Relaxed structures: Li2FeO3

In Li2FeO3, every O atom was replaced by S or Se. Each began in the structure of Li2FeO3, and the atoms and the lattice relaxed within its symmetry.

Li2FeSe3 (C2/m), spin-polarized, relaxed in PBEsol (VASP):
{"group": "C2/m", "cell": {"a": 6.276, "b": 10.897, "c": 6.432, "beta": 109.13}, "sites": [["Fe", "4g", 0, 0.1686, 0], ["Li", "2b", 0, 0.5, 0], ["Li", "2c", 0, 0, 0.5], ["Li", "4h", 0, 0.3492, 0.5], ["Se", "4i", 0.2059, 0, 0.2187], ["Se", "8j", 0.2395, 0.1866, 0.7777]]}
